Computed properties of In9AlGa2As12 (Cm)

This crystal was derived from In3AlN4 (R3m; itself made from InN by substitution) by replacing N by As, then replacing 66.7% of the Al by Ga in an ordered pattern.

How was it computed?
The geometry is from PBE (VASP, 450 eV cutoff) under symmetry constraints. Single-point runs followed with the hybrid HSE06+D3(BJ) (VASP). Values from the machine-learned potential MACE-MPA-0 follow a separate relaxation.

Computing times, on virtual CPUs of a shared server
Method | k-points | One run
PBE (VASP) | 3×3×2 | 6.1 min on 4 CPUs
HSE06+D3(BJ) (VASP) | 2×2×1 | 5.3 min on 12 CPUs
MACE-MPA-0 | n/a | under 1 s on 1 CPU
One run is the wall time to compute the 24-atom cell from scratch, at fixed geometry with those k-points, plus any analysis of its bands, orbitals and charges, which differs between methods.

Where are the atoms?
Monoclinic, Cm (No. 8), with a = 7.447 Å, b = 12.899 Å, c = 14.285 Å, β = 100.0°
As 4b (0.230, 0.1667, 0.1901), 2a (0.730, 0, 0.1900), 4b (0.483, 0.3340, 0.4479), 2a (0.481, 0, 0.4479), 4b (0.226, 1/3, 0.6775), 2a (0.225, 0, 0.6762), 4b (0.478, 0.1666, 0.9334), 2a (0.978, 0, 0.9335)
Ga 4b (0.167, 1/3, 0.5004)
Al 2a (0.167, 0, 1/2)
In 4b (0.167, 0.1667, 0.0003), 2a (0.667, 0, 0.0003), 4b (0.419, 0.3334, 0.2573), 2a (0.419, 0, 0.2572), 4b (0.414, 0.1664, 0.7436), 2a (0.915, 0, 0.7437)

What does the calculation predict?
Property | PBE | HSE06+D3(BJ) | MACE-MPA-0
Band gap (eV) | 0.00 | 0.31 | n/a
Formation energy (eV/atom) | −0.257 | n/a | −0.262
Volume per atom (Å³) | 28.15 | n/a | 28.22
Bulk modulus (GPa) | n/a | n/a | 54

It has no band gap in PBE. The tight-binding model GFN1-xTB has no result, as it failed a test of convergence.

What is known of its stability?
At 0 K, MACE-MPA-0 finds no imaginary vibration at the zone centre.